Relaxed structures: CrPt3

In CrPt3, one Cr atom in 8 was replaced by Zn, Au or Bi. All runs used one cell of 32 atoms, in which the atoms and the lattice relaxed.

Zn substituting for Cr in CrPt3 (Pm-3m), 1 in 8, spin-polarized, relaxed in PBEsol:
{"group": "Pm-3m", "cell": {"a": 7.725}, "sites": [["Cr", "1b", 0.5, 0.5, 0.5], ["Cr", "3c", 0, 0.5, 0.5], ["Cr", "3d", 0, 0, 0.5], ["Pt", "12i", 0, 0.2518, 0.2518], ["Pt", "12j", 0.2503, 0.2503, 0.5], ["Zn", "1a", 0, 0, 0]]}

Zn substituting for Cr in CrPt3 (Pm-3m), 1 in 8, spin-polarized, relaxed in r2SCAN:
{"group": "Pm-3m", "cell": {"a": 7.79}, "sites": [["Cr", "1b", 0.5, 0.5, 0.5], ["Cr", "3c", 0, 0.5, 0.5], ["Cr", "3d", 0, 0, 0.5], ["Pt", "12i", 0, 0.2509, 0.2509], ["Pt", "12j", 0.2501, 0.2501, 0.5], ["Zn", "1a", 0, 0, 0]]}

Zn substituting for Cr in CrPt3 (Pm-3m), 1 in 8, spin-polarized, relaxed in HSE06 (doubtful):
{"group": "Pm-3m", "cell": {"a": 7.797}, "sites": [["Cr", "1b", 0.5, 0.5, 0.5], ["Cr", "3c", 0, 0.5, 0.5], ["Cr", "3d", 0, 0, 0.5], ["Pt", "12i", 0, 0.2513, 0.2513], ["Pt", "12j", 0.2512, 0.2512, 0.5], ["Zn", "1a", 0, 0, 0]]}

Au substituting for Cr in CrPt3 (Pm-3m), 1 in 8, spin-polarized, relaxed in PBEsol:
{"group": "Pm-3m", "cell": {"a": 7.746}, "sites": [["Au", "1a", 0, 0, 0], ["Cr", "1b", 0.5, 0.5, 0.5], ["Cr", "3c", 0, 0.5, 0.5], ["Cr", "3d", 0, 0, 0.5], ["Pt", "12i", 0, 0.2554, 0.2554], ["Pt", "12j", 0.2513, 0.2513, 0.5]]}

Au substituting for Cr in CrPt3 (Pm-3m), 1 in 8, spin-polarized, relaxed in r2SCAN:
{"group": "Pm-3m", "cell": {"a": 7.813}, "sites": [["Au", "1a", 0, 0, 0], ["Cr", "1b", 0.5, 0.5, 0.5], ["Cr", "3c", 0, 0.5, 0.5], ["Cr", "3d", 0, 0, 0.5], ["Pt", "12i", 0, 0.2549, 0.2549], ["Pt", "12j", 0.2514, 0.2514, 0.5]]}

Au substituting for Cr in CrPt3 (Pm-3m), 1 in 8, spin-polarized, relaxed in HSE06 (doubtful):
{"group": "Pm-3m", "cell": {"a": 7.821}, "sites": [["Au", "1a", 0, 0, 0], ["Cr", "1b", 0.5, 0.5, 0.5], ["Cr", "3c", 0, 0.5, 0.5], ["Cr", "3d", 0, 0, 0.5], ["Pt", "12i", 0, 0.2543, 0.2543], ["Pt", "12j", 0.2523, 0.2523, 0.5]]}

Bi substituting for Cr in CrPt3 (Pm-3m), 1 in 8, spin-polarized, relaxed in PBEsol:
{"group": "Pm-3m", "cell": {"a": 7.791}, "sites": [["Bi", "1a", 0, 0, 0], ["Cr", "1b", 0.5, 0.5, 0.5], ["Cr", "3c", 0, 0.5, 0.5], ["Cr", "3d", 0, 0, 0.5], ["Pt", "12i", 0, 0.258, 0.258], ["Pt", "12j", 0.2522, 0.2522, 0.5]]}

Bi substituting for Cr in CrPt3 (Pm-3m), 1 in 8, spin-polarized, relaxed in r2SCAN:
{"group": "Pm-3m", "cell": {"a": 7.856}, "sites": [["Bi", "1a", 0, 0, 0], ["Cr", "1b", 0.5, 0.5, 0.5], ["Cr", "3c", 0, 0.5, 0.5], ["Cr", "3d", 0, 0, 0.5], ["Pt", "12i", 0, 0.2576, 0.2576], ["Pt", "12j", 0.2521, 0.2521, 0.5]]}

Bi substituting for Cr in CrPt3 (Pm-3m), 1 in 8, spin-polarized, relaxed in HSE06:
{"group": "Pm-3m", "cell": {"a": 7.861}, "sites": [["Bi", "1a", 0, 0, 0], ["Cr", "1b", 0.5, 0.5, 0.5], ["Cr", "3c", 0, 0.5, 0.5], ["Cr", "3d", 0, 0, 0.5], ["Pt", "12i", 0, 0.2572, 0.2572], ["Pt", "12j", 0.2528, 0.2528, 0.5]]}
